Relaxed structures: TiMo3S8

In TiMo3S8, every Ti atom was replaced by Zr, Sn or Hf. Each began in the structure of TiMo3S8, and the atoms and the lattice relaxed within its symmetry.

HfMo3S8 (P-6m2), held on the lattice of TiMo3S8, relaxed in PBE+D3(BJ) (VASP):
{"group": "P-6m2", "cell": {"a": 3.181, "c": 23.913}, "sites": [["Hf", "1a", 0, 0, 0], ["Mo", "1b", 0, 0, 0.5], ["Mo", "2i", "2/3", "1/3", 0.2521], ["S", "2g", 0, 0, 0.1872], ["S", "2g", 0, 0, 0.317], ["S", "2i", "2/3", "1/3", 0.0692], ["S", "2i", "2/3", "1/3", 0.4351]]}
